Tetragonal Er5Fe2Pb from first principles

The starting structure is that of Y5Ni2Bi (I4/mcm), with Y replaced by Er, Ni replaced by Fe, and Bi replaced by Pb.

Method
VASP relaxed the atoms and the lattice in PBE, with PBE PAW potentials (Fe_pv, Er_3, Pb_d), a 520 eV cutoff, Gaussian smearing of 0.1 eV and 5×5×5 k-points along the computed cell's own vectors. The spins are collinear and spin–orbit coupling is left out, so no moment has an orbital part. An atom's moment is the part within a sphere round it, so the atoms' moments needn't add up to the cell's. In a test, a search of spin orders like the one below ended with antiparallel spins for three in four known antiferromagnets, and with parallel ones for seven in eight ferromagnets.

Computing times, on virtual CPUs of a shared Intel Xeon server
Method | k-points | Work | Runs | Total CPU time
PBE (VASP) | 5×5×5 | 1 cell of 16 atoms, relaxed | 5 | 13 h
A total includes any relaxation, mostly from another method's geometry, and further runs for band edges, spin states, other properties or references, whose cells and meshes can differ.

The 4f electrons of Er are frozen in the core, as in Er³⁺, so no computed moment includes theirs. By Hund's rules the free ion has 9 μB, from spin and orbit together, and a crystal's field can lower that. The PBE formation energy is against the pure elements, each relaxed by the same method, and has no fitted corrections. In a test on known compounds, such values lay typically 0.05 eV per atom from measured enthalpies, and over 0.18 in one case of ten. It doesn't show whether the crystal is stable against other compounds.

Structure
The crystal is tetragonal (I4/mcm). Its 16-atom cell in JSON:
{"lattice_angstrom": [[-3.631, 3.631, 7.5306], [3.631, -3.631, 7.5306], [3.631, 3.631, -7.5306]], "species": ["Fe", "Fe", "Fe", "Fe", "Er", "Er", "Er", "Er", "Er", "Er", "Er", "Er", "Er", "Er", "Pb", "Pb"], "fractional": [[0.3931, 0.8931, 0.2863], [0.6069, 0.1069, 0.7137], [0.8931, 0.6069, 0.5], [0.1069, 0.3931, 0.5], [0.0, 0.0, 0.0], [0.5, 0.5, 0.0], [0.0504, 0.5504, 0.8561], [0.6943, 0.1943, 0.1439], [0.5504, 0.6943, 0.5], [0.1943, 0.0504, 0.5], [0.9496, 0.4496, 0.1439], [0.3057, 0.8057, 0.8561], [0.4496, 0.3057, 0.5], [0.8057, 0.9496, 0.5], [0.75, 0.75, 0.0], [0.25, 0.25, 0.0]]}

Spin moments in μB, without the 4f electrons of Er, in the same order of atoms:
PBE: 0.01 0.01 0.01 0.01 0.00 0.00 0.00 0.00 0.00 0.00 0.00 0.00 0.00 0.00 0.00 0.00

Results
Property | Method and value
Net spin moment of the 16-atom cell, without the 4f electrons of Er | PBE gives 0.01 μB
Formation energy | PBE gives −0.182 eV/atom
Volume | PBE gives 24.82 Å³ per atom

In PBE the state given has no atom with a moment of 0.1 μB or more, and no gap or one of under 0.1 eV. Its spins started with sizes of 3 μB on Fe. The crystal was first relaxed from a start with parallel spins, and two other patterns of signs were then tried at that geometry. The first state is the one given. The nearest other had antiparallel spins that cancel, and lay within 1 meV per atom of Fe of it, above or below. So small a difference leaves the true order open. The relaxation kept the symmetry of the atoms and their starting spins. Any distortions of under 0.02 Å were then averaged out.